Tetragonal Ba2CaSe2F2 from first principles

Ba2CaSe2F2 was built from Ba2CdSe2F2 (P-4m2) by replacing Cd by Ca.

We optimised the atoms and lattice with plane-wave r2SCAN in VASP, keeping the symmetry. For comparison we relaxed it with the hybrid HSE06 (VASP), PBEsol (VASP) and the machine-learned potential SevenNet-0+D3(BJ).

Computing times, on virtual CPUs of a shared Intel Xeon server
Method | k-points | One run
r2SCAN (VASP) | 6×6×3 | not given
PBEsol (VASP) | 6×6×3 | not given
MS0 (VASP) | 6×6×3 | not given
GLLB-SC (GPAW) | 6×6×3 | 2.2 min on 2 CPUs
HSE12 (VASP) | 3×3×2 | not given
HSE06 (VASP) | 4×4×2 | not given
SevenNet-0+D3(BJ) | n/a | under 1 s on 1 CPU
One run is the wall time to compute the 7-atom cell from scratch, at fixed geometry with those k-points, plus any analysis of its bands, orbitals and charges, which differs between methods. Semilocal runs correct the energies, forces and stresses of HSE06 (VASP) for a coarse k-mesh, and a single run's time leaves them out.

The HSE06 k-mesh is coarse, which can put its gap about 0.05 eV off.

Property | Method and value
Band gap (eV) | r2SCAN gives 3.15, HSE06 gives 3.74, PBEsol gives 2.67
Formation energy (eV/atom) | r2SCAN gives −3.061, HSE06 gives −2.937, PBEsol gives −2.767, SevenNet-0+D3(BJ) gives −2.807
Volume per atom (Å³) | r2SCAN gives 26.94, HSE06 gives 26.99, PBEsol gives 26.02, SevenNet-0+D3(BJ) gives 26.90
Mean static permittivity | PBEsol gives 10.6
Bulk modulus (GPa) | r2SCAN gives 45, PBEsol gives 45, SevenNet-0+D3(BJ) gives 42
Harmonic-mean electron mass (m_e) | r2SCAN gives 0.871, PBEsol gives 0.854
Mean electronic permittivity | PBEsol gives 4.21
Shear modulus (GPa) | r2SCAN gives 19, PBEsol gives 19, SevenNet-0+D3(BJ) gives 20

In r2SCAN the gap is direct; the valence edge is mainly Se p; the conduction edge is mainly Ca d and Ba d. GLLB-SC in the program GPAW disagrees on the band gap, giving 5.41 eV.

At 0 K, PBEsol finds no imaginary vibration at the zone centre.

The crystal is tetragonal, P-4m2 (No. 115), with a = 4.289 Å, c = 10.253 Å. Its sites are F 1c (1/2, 1/2, 1/2), 1d (0, 0, 1/2); Se 2g (1/2, 0, 0.1849); Ca 1a (0, 0, 0); Ba 2g (0, 1/2, 0.3503). Ba has 4 F at 2.64 Å; Ca has 4 Se at 2.86 Å.